Relaxed structures: NbSiC2

In NbSiC2, every Si atom was replaced by Ge or Ta. Each began in the structure of NbSiC2, and the atoms and the lattice relaxed within its symmetry.

NbSiC2 (P3m1), unstable to distortion according to a learned potential, relaxed in r2SCAN (VASP):
{"group": "P3m1", "cell": {"a": 3.213, "c": 21.957}, "sites": [["C", "1a", 0, 0, 0.0894], ["C", "1a", 0, 0, 0.5896], ["C", "1b", "1/3", "2/3", 0.3419], ["C", "1b", "1/3", "2/3", 0.7266], ["C", "1b", "1/3", "2/3", 0.9757], ["C", "1c", "2/3", "1/3", 0.2027], ["C", "1c", "2/3", "1/3", 0.4543], ["C", "1c", "2/3", "1/3", 0.8627], ["Nb", "1a", 0, 0, 0.4965], ["Nb", "1b", "1/3", "2/3", 0.2436], ["Nb", "1b", "1/3", "2/3", 0.6302], ["Nb", "1c", "2/3", "1/3", 0.7634], ["Si", "1a", 0, 0, 0.0024], ["Si", "1b", "1/3", "2/3", 0.8884], ["Si", "1c", "2/3", "1/3", 0.1163], ["Si", "1c", "2/3", "1/3", 0.3683]]}

NbSiC2 (P3m1), unstable to distortion according to a learned potential, relaxed in PBEsol (VASP):
{"group": "P3m1", "cell": {"a": 3.198, "c": 21.901}, "sites": [["C", "1a", 0, 0, 0.0895], ["C", "1a", 0, 0, 0.5897], ["C", "1b", "1/3", "2/3", 0.3419], ["C", "1b", "1/3", "2/3", 0.7263], ["C", "1b", "1/3", "2/3", 0.9755], ["C", "1c", "2/3", "1/3", 0.2031], ["C", "1c", "2/3", "1/3", 0.4546], ["C", "1c", "2/3", "1/3", 0.8621], ["Nb", "1a", 0, 0, 0.4968], ["Nb", "1b", "1/3", "2/3", 0.2442], ["Nb", "1b", "1/3", "2/3", 0.6305], ["Nb", "1c", "2/3", "1/3", 0.7635], ["Si", "1a", 0, 0, 0.0022], ["Si", "1b", "1/3", "2/3", 0.8878], ["Si", "1c", "2/3", "1/3", 0.1163], ["Si", "1c", "2/3", "1/3", 0.3681]]}

NbGeC2 (P3m1), relaxed in r2SCAN (VASP):
{"group": "P3m1", "cell": {"a": 3.303, "c": 22.269}, "sites": [["C", "1a", 0, 0, 0.0906], ["C", "1a", 0, 0, 0.5922], ["C", "1b", "1/3", "2/3", 0.3422], ["C", "1b", "1/3", "2/3", 0.7242], ["C", "1b", "1/3", "2/3", 0.9728], ["C", "1c", "2/3", "1/3", 0.2093], ["C", "1c", "2/3", "1/3", 0.4618], ["C", "1c", "2/3", "1/3", 0.8536], ["Ge", "1a", 0, 0, 0.0007], ["Ge", "1b", "1/3", "2/3", 0.8822], ["Ge", "1c", "2/3", "1/3", 0.1191], ["Ge", "1c", "2/3", "1/3", 0.3718], ["Nb", "1a", 0, 0, 0.5002], ["Nb", "1b", "1/3", "2/3", 0.2464], ["Nb", "1b", "1/3", "2/3", 0.6287], ["Nb", "1c", "2/3", "1/3", 0.756]]}

NbGeC2 (P3m1), relaxed in PBEsol (VASP):
{"group": "P3m1", "cell": {"a": 3.284, "c": 22.209}, "sites": [["C", "1a", 0, 0, 0.0905], ["C", "1a", 0, 0, 0.5923], ["C", "1b", "1/3", "2/3", 0.3424], ["C", "1b", "1/3", "2/3", 0.7239], ["C", "1b", "1/3", "2/3", 0.9725], ["C", "1c", "2/3", "1/3", 0.2094], ["C", "1c", "2/3", "1/3", 0.4621], ["C", "1c", "2/3", "1/3", 0.8531], ["Ge", "1a", 0, 0, 0.0005], ["Ge", "1b", "1/3", "2/3", 0.8818], ["Ge", "1c", "2/3", "1/3", 0.1191], ["Ge", "1c", "2/3", "1/3", 0.3718], ["Nb", "1a", 0, 0, 0.5006], ["Nb", "1b", "1/3", "2/3", 0.2469], ["Nb", "1b", "1/3", "2/3", 0.6291], ["Nb", "1c", "2/3", "1/3", 0.7561]]}

NbTaC2 (P3m1), relaxed in r2SCAN (VASP):
{"group": "P3m1", "cell": {"a": 3.422, "c": 22.109}, "sites": [["C", "1a", 0, 0, 0.0947], ["C", "1a", 0, 0, 0.5945], ["C", "1b", "1/3", "2/3", 0.3445], ["C", "1b", "1/3", "2/3", 0.7196], ["C", "1b", "1/3", "2/3", 0.9689], ["C", "1c", "2/3", "1/3", 0.2188], ["C", "1c", "2/3", "1/3", 0.468], ["C", "1c", "2/3", "1/3", 0.845], ["Nb", "1a", 0, 0, 0.5001], ["Nb", "1b", "1/3", "2/3", 0.2503], ["Nb", "1b", "1/3", "2/3", 0.6239], ["Nb", "1c", "2/3", "1/3", 0.7509], ["Ta", "1a", 0, 0, 0.0005], ["Ta", "1b", "1/3", "2/3", 0.8744], ["Ta", "1c", "2/3", "1/3", 0.1241], ["Ta", "1c", "2/3", "1/3", 0.3739]]}

NbTaC2 (P3m1), relaxed in PBEsol (VASP):
{"group": "P3m1", "cell": {"a": 3.408, "c": 21.91}, "sites": [["C", "1a", 0, 0, 0.0949], ["C", "1a", 0, 0, 0.5948], ["C", "1b", "1/3", "2/3", 0.3449], ["C", "1b", "1/3", "2/3", 0.7194], ["C", "1b", "1/3", "2/3", 0.9686], ["C", "1c", "2/3", "1/3", 0.2192], ["C", "1c", "2/3", "1/3", 0.4682], ["C", "1c", "2/3", "1/3", 0.8449], ["Nb", "1a", 0, 0, 0.5001], ["Nb", "1b", "1/3", "2/3", 0.2508], ["Nb", "1b", "1/3", "2/3", 0.6238], ["Nb", "1c", "2/3", "1/3", 0.7508], ["Ta", "1a", 0, 0, 0.0003], ["Ta", "1b", "1/3", "2/3", 0.8735], ["Ta", "1c", "2/3", "1/3", 0.1243], ["Ta", "1c", "2/3", "1/3", 0.3736]]}

NbGeC2 (P3m1), held on the lattice of NbSiC2, relaxed in r2SCAN (VASP):
{"group": "P3m1", "cell": {"a": 3.213, "c": 21.958}, "sites": [["C", "1a", 0, 0, 0.0903], ["C", "1a", 0, 0, 0.5913], ["C", "1b", "1/3", "2/3", 0.342], ["C", "1b", "1/3", "2/3", 0.7244], ["C", "1b", "1/3", "2/3", 0.9732], ["C", "1c", "2/3", "1/3", 0.2076], ["C", "1c", "2/3", "1/3", 0.4598], ["C", "1c", "2/3", "1/3", 0.8554], ["Ge", "1a", 0, 0, 0.001], ["Ge", "1b", "1/3", "2/3", 0.8835], ["Ge", "1c", "2/3", "1/3", 0.1185], ["Ge", "1c", "2/3", "1/3", 0.3709], ["Nb", "1a", 0, 0, 0.4997], ["Nb", "1b", "1/3", "2/3", 0.2464], ["Nb", "1b", "1/3", "2/3", 0.6298], ["Nb", "1c", "2/3", "1/3", 0.7584]]}

NbGeC2 (P3m1), held on the lattice of NbSiC2, relaxed in PBEsol (VASP):
{"group": "P3m1", "cell": {"a": 3.198, "c": 21.901}, "sites": [["C", "1a", 0, 0, 0.0902], ["C", "1a", 0, 0, 0.5914], ["C", "1b", "1/3", "2/3", 0.3421], ["C", "1b", "1/3", "2/3", 0.7241], ["C", "1b", "1/3", "2/3", 0.973], ["C", "1c", "2/3", "1/3", 0.2077], ["C", "1c", "2/3", "1/3", 0.4599], ["C", "1c", "2/3", "1/3", 0.855], ["Ge", "1a", 0, 0, 0.0009], ["Ge", "1b", "1/3", "2/3", 0.8832], ["Ge", "1c", "2/3", "1/3", 0.1185], ["Ge", "1c", "2/3", "1/3", 0.3708], ["Nb", "1a", 0, 0, 0.5], ["Nb", "1b", "1/3", "2/3", 0.2468], ["Nb", "1b", "1/3", "2/3", 0.63], ["Nb", "1c", "2/3", "1/3", 0.7585]]}
